Relaxed structures: Ge3S5Te

In Ge3S5Te, a fraction x of the Ge atoms was replaced by Zr. Every composition used one cell of 9 atoms with 3 of these sites, and the atoms and the lattice relaxed.

Ge3S5Te (P31m), relaxed in vdW-DF3-opt1 (Quantum ESPRESSO):
{"group": "P31m", "cell": {"a": 6.081, "c": 5.886}, "sites": [["Ge", "3c", 0, 0.3465, 0.0061], ["S", "2b", "1/3", "2/3", 0.7715], ["S", "3c", 0, 0.6652, 0.2426], ["Te", "1a", 0, 0, 0.7107]]}

ZrGe2S5Te (Cm), relaxed in rVV10 (our DFT code):
{"group": "Cm", "cell": {"a": 6.726, "b": 10.811, "c": 5.944, "beta": 94.22}, "sites": [["Ge", "4b", 0.2233, 0.1736, 0.9638], ["S", "2a", 0.3176, 0, 0.2295], ["S", "4b", 0.0029, 0.3365, 0.7572], ["S", "4b", 0.2935, 0.3114, 0.2604], ["Te", "2a", 0.4862, 0.5, 0.7314], ["Zr", "2a", 0.1568, 0.5, 0.0764]]}

ZrGe2S5Te (Cm), relaxed in LDA (VASP):
{"group": "Cm", "cell": {"a": 6.377, "b": 10.671, "c": 5.717, "beta": 96.77}, "sites": [["Ge", "4b", 0.2103, 0.1739, 0.9598], ["S", "2a", 0.3108, 0, 0.2284], ["S", "4b", 0.3191, 0.308, 0.2644], ["S", "4b", 0.4999, 0.1584, 0.7589], ["Te", "2a", 0.4626, 0.5, 0.7121], ["Zr", "2a", 0.168, 0.5, 0.0934]]}

ZrGe2S5Te (Cm), relaxed in vdW-DF3-opt1 (Quantum ESPRESSO):
{"group": "Cm", "cell": {"a": 6.517, "b": 10.671, "c": 5.879, "beta": 94.78}, "sites": [["Ge", "4b", 0.2181, 0.1738, 0.9625], ["S", "2a", 0.3123, 0, 0.2267], ["S", "4b", 0.0037, 0.3379, 0.759], ["S", "4b", 0.3012, 0.3093, 0.2616], ["Te", "2a", 0.4791, 0.5, 0.7255], ["Zr", "2a", 0.1625, 0.5, 0.0817]]}

Zr2GeS5Te (Cm), relaxed in rVV10 (our DFT code):
{"group": "Cm", "cell": {"a": 6.453, "b": 11.432, "c": 6.148, "beta": 95.31}, "sites": [["Ge", "2a", 0.3872, 0, 0.8992], ["S", "2a", 0.1329, 0.5, 0.2136], ["S", "4b", 0.1712, 0.1689, 0.2623], ["S", "4b", 0.4933, 0.176, 0.762], ["Te", "2a", 0.4875, 0.5, 0.736], ["Zr", "4b", 0.3317, 0.3203, 0.0513]]}

Zr2GeS5Te (Cm), relaxed in LDA (VASP):
{"group": "Cm", "cell": {"a": 6.266, "b": 11.077, "c": 5.984, "beta": 95.48}, "sites": [["Ge", "2a", 0.3797, 0, 0.9075], ["S", "2a", 0.1326, 0.5, 0.2208], ["S", "4b", 0.1792, 0.1632, 0.2608], ["S", "4b", 0.4913, 0.1767, 0.7605], ["Te", "2a", 0.4805, 0.5, 0.728], ["Zr", "4b", 0.333, 0.3214, 0.0505]]}

Zr3S5Te (P31m), relaxed in r2SCAN+rVV10 (our DFT code):
{"group": "P31m", "cell": {"a": 6.453, "c": 6.202}, "sites": [["S", "2b", "1/3", "2/3", 0.7779], ["S", "3c", 0, 0.6725, 0.2357], ["Te", "1a", 0, 0, 0.7054], ["Zr", "3c", 0, 0.3411, 0.0106]]}

Zr3S5Te (P31m), relaxed in LDA (VASP):
{"group": "P31m", "cell": {"a": 6.311, "c": 5.976}, "sites": [["S", "2b", "1/3", "2/3", 0.7665], ["S", "3c", 0, 0.6731, 0.2468], ["Te", "1a", 0, 0, 0.6938], ["Zr", "3c", 0, 0.3414, 0.011]]}

Zr3S5Te (P31m), relaxed in vdW-DF3-opt1 (Quantum ESPRESSO):
{"group": "P31m", "cell": {"a": 6.385, "c": 6.093}, "sites": [["S", "2b", "1/3", "2/3", 0.7706], ["S", "3c", 0, 0.6725, 0.2427], ["Te", "1a", 0, 0, 0.6982], ["Zr", "3c", 0, 0.3411, 0.0109]]}
